Relaxed structures: NbN

In NbN, every N atom was replaced by C or As. Each began in the structure of NbN, and the atoms and the lattice relaxed within its symmetry.

NbC (P63/mmc), relaxed in PBE (VASP):
{"group": "P6_3/mmc", "cell": {"a": 3.718, "c": 4.42}, "sites": [["C", "2c", "1/3", "2/3", 0.25], ["Nb", "2d", "1/3", "2/3", 0.75]]}

NbAs (P63mc), unstable to distortion according to a learned potential, relaxed in PBE (VASP):
{"group": "P6_3mc", "cell": {"a": 3.4, "c": 8.36}, "sites": [["As", "2b", "1/3", "2/3", 0.3438], ["Nb", "2b", "1/3", "2/3", 0.0412]]}

NbC (P63mc), held on the lattice of NbN, relaxed in PBE (VASP):
{"group": "P6_3mc", "cell": {"a": 3.187, "c": 6.01}, "sites": [["C", "2b", "1/3", "2/3", 0.3664], ["Nb", "2b", "1/3", "2/3", 0.0186]]}
